Relaxed structures: FePtNi2

In FePtNi2, every Fe atom was replaced by Mn or Co. Each began in the structure of FePtNi2, and the atoms and the lattice relaxed within its symmetry.

MnPtNi2 (Pmmm), spin-polarized, not the ground state, relaxed in PBEsol (VASP) (doubtful):
{"group": "Pmmm", "cell": {"a": 2.648, "b": 3.506, "c": 5.216}, "sites": [["Mn", "1a", 0, 0, 0], ["Ni", "2t", 0.5, 0.5, 0.2377], ["Pt", "1c", 0, 0, 0.5]]}
